Relaxed structures: BaAuAl2Ge

In BaAuAl2Ge, every Al atom was replaced by Si or In. Each began in the structure of BaAuAl2Ge, and the atoms and the lattice relaxed within its symmetry.

BaAuAl2Ge (I4mm), relaxed in LDA (Quantum ESPRESSO):
{"group": "I4mm", "cell": {"a": 4.399, "c": 10.988}, "sites": [["Al", "4b", 0, 0.5, 0.2544], ["Au", "2a", 0, 0, 0.6402], ["Ba", "2a", 0, 0, 0.9982], ["Ge", "2a", 0, 0, 0.3985]]}

BaAuAl2Ge (I4mm), relaxed in r2SCAN+D3(BJ) (VASP):
{"group": "I4mm", "cell": {"a": 4.415, "c": 11.288}, "sites": [["Al", "4b", 0, 0.5, 0.2544], ["Au", "2a", 0, 0, 0.641], ["Ba", "2a", 0, 0, 0.0003], ["Ge", "2a", 0, 0, 0.3956]]}

BaAuAl2Ge (I4mm), relaxed in OFR2 (VASP):
{"group": "I4mm", "cell": {"a": 4.419, "c": 11.196}, "sites": [["Al", "4b", 0, 0.5, 0.2543], ["Au", "2a", 0, 0, 0.6404], ["Ba", "2a", 0, 0, 0.9995], ["Ge", "2a", 0, 0, 0.3972]]}

BaAuAl2Ge (I4mm), relaxed in HSE06 (our DFT code):
{"group": "I4mm", "cell": {"a": 4.45, "c": 11.275}, "sites": [["Al", "4b", 0, 0.5, 0.2545], ["Au", "2a", 0, 0, 0.6401], ["Ba", "2a", 0, 0, 0.9993], ["Ge", "2a", 0, 0, 0.3972]]}

BaAuSi2Ge (I4mm), relaxed in PBEsol (our DFT code):
{"group": "I4mm", "cell": {"a": 4.526, "c": 10.144}, "sites": [["Au", "2a", 0, 0, 0.6492], ["Ba", "2a", 0, 0, 0.0003], ["Ge", "2a", 0, 0, 0.3851], ["Si", "4b", 0, 0.5, 0.2556]]}

BaAuSi2Ge (I4mm), relaxed in LDA (Quantum ESPRESSO):
{"group": "I4mm", "cell": {"a": 4.497, "c": 10.062}, "sites": [["Au", "2a", 0, 0, 0.6491], ["Ba", "2a", 0, 0, 0.0004], ["Ge", "2a", 0, 0, 0.3852], ["Si", "4b", 0, 0.5, 0.2555]]}

BaAuSi2Ge (I4mm), relaxed in r2SCAN+D3(BJ) (VASP):
{"group": "I4mm", "cell": {"a": 4.537, "c": 10.235}, "sites": [["Au", "2a", 0, 0, 0.6506], ["Ba", "2a", 0, 0, 0.001], ["Ge", "2a", 0, 0, 0.3835], ["Si", "4b", 0, 0.5, 0.2553]]}

BaAuSi2Ge (I4mm), relaxed in OFR2 (VASP):
{"group": "I4mm", "cell": {"a": 4.545, "c": 10.176}, "sites": [["Au", "2a", 0, 0, 0.6504], ["Ba", "2a", 0, 0, 0.0008], ["Ge", "2a", 0, 0, 0.3842], ["Si", "4b", 0, 0.5, 0.2552]]}

BaAuSi2Ge (I4mm), relaxed in HSE06 (our DFT code):
{"group": "I4mm", "cell": {"a": 4.557, "c": 10.247}, "sites": [["Au", "2a", 0, 0, 0.6498], ["Ba", "2a", 0, 0, 0.0006], ["Ge", "2a", 0, 0, 0.3823], ["Si", "4b", 0, 0.5, 0.2565]]}

BaAuIn2Ge (I4mm), relaxed in PBEsol (our DFT code):
{"group": "I4mm", "cell": {"a": 4.662, "c": 11.578}, "sites": [["Au", "2a", 0, 0, 0.6252], ["Ba", "2a", 0, 0, 0.002], ["Ge", "2a", 0, 0, 0.4061], ["In", "4b", 0, 0.5, 0.2562]]}

BaAuIn2Ge (I4mm), relaxed in LDA (Quantum ESPRESSO):
{"group": "I4mm", "cell": {"a": 4.62, "c": 11.399}, "sites": [["Au", "2a", 0, 0, 0.6263], ["Ba", "2a", 0, 0, 0.0015], ["Ge", "2a", 0, 0, 0.4058], ["In", "4b", 0, 0.5, 0.256]]}

BaAuIn2Ge (I4mm), relaxed in r2SCAN+D3(BJ) (VASP):
{"group": "I4mm", "cell": {"a": 4.668, "c": 11.688}, "sites": [["Au", "2a", 0, 0, 0.6242], ["Ba", "2a", 0, 0, 0.0037], ["Ge", "2a", 0, 0, 0.4053], ["In", "4b", 0, 0.5, 0.2562]]}

BaAuIn2Ge (I4mm), relaxed in OFR2 (VASP):
{"group": "I4mm", "cell": {"a": 4.662, "c": 11.626}, "sites": [["Au", "2a", 0, 0, 0.625], ["Ba", "2a", 0, 0, 0.0032], ["Ge", "2a", 0, 0, 0.4056], ["In", "4b", 0, 0.5, 0.256]]}

BaAuIn2Ge (I4mm), held on the lattice of BaAuAl2Ge, relaxed in r2SCAN (our DFT code):
{"group": "I4mm", "cell": {"a": 4.443, "c": 11.376}, "sites": [["Au", "2a", 0, 0, 0.622], ["Ba", "2a", 0, 0, 0.0028], ["Ge", "2a", 0, 0, 0.4053], ["In", "4b", 0, 0.5, 0.2578]]}

BaAuIn2Ge (I4mm), held on the lattice of BaAuAl2Ge, relaxed in PBEsol (our DFT code):
{"group": "I4mm", "cell": {"a": 4.428, "c": 11.116}, "sites": [["Au", "2a", 0, 0, 0.623], ["Ba", "2a", 0, 0, 0.0012], ["Ge", "2a", 0, 0, 0.4052], ["In", "4b", 0, 0.5, 0.2581]]}

BaAuIn2Ge (I4mm), held on the lattice of BaAuAl2Ge, relaxed in LDA (Quantum ESPRESSO):
{"group": "I4mm", "cell": {"a": 4.399, "c": 10.988}, "sites": [["Au", "2a", 0, 0, 0.6238], ["Ba", "2a", 0, 0, 0.001], ["Ge", "2a", 0, 0, 0.4048], ["In", "4b", 0, 0.5, 0.258]]}

BaAuIn2Ge (I4mm), held on the lattice of BaAuAl2Ge, relaxed in r2SCAN+D3(BJ) (VASP):
{"group": "I4mm", "cell": {"a": 4.415, "c": 11.289}, "sites": [["Au", "2a", 0, 0, 0.6216], ["Ba", "2a", 0, 0, 0.0027], ["Ge", "2a", 0, 0, 0.4052], ["In", "4b", 0, 0.5, 0.2581]]}

BaAuIn2Ge (I4mm), held on the lattice of BaAuAl2Ge, relaxed in OFR2 (VASP):
{"group": "I4mm", "cell": {"a": 4.419, "c": 11.197}, "sites": [["Au", "2a", 0, 0, 0.6224], ["Ba", "2a", 0, 0, 0.0023], ["Ge", "2a", 0, 0, 0.405], ["In", "4b", 0, 0.5, 0.258]]}

BaAuIn2Ge (I4mm), held on the lattice of BaAuAl2Ge, relaxed in HSE06 (our DFT code):
{"group": "I4mm", "cell": {"a": 4.449, "c": 11.277}, "sites": [["Au", "2a", 0, 0, 0.6222], ["Ba", "2a", 0, 0, 0.0018], ["Ge", "2a", 0, 0, 0.4053], ["In", "4b", 0, 0.5, 0.2582]]}
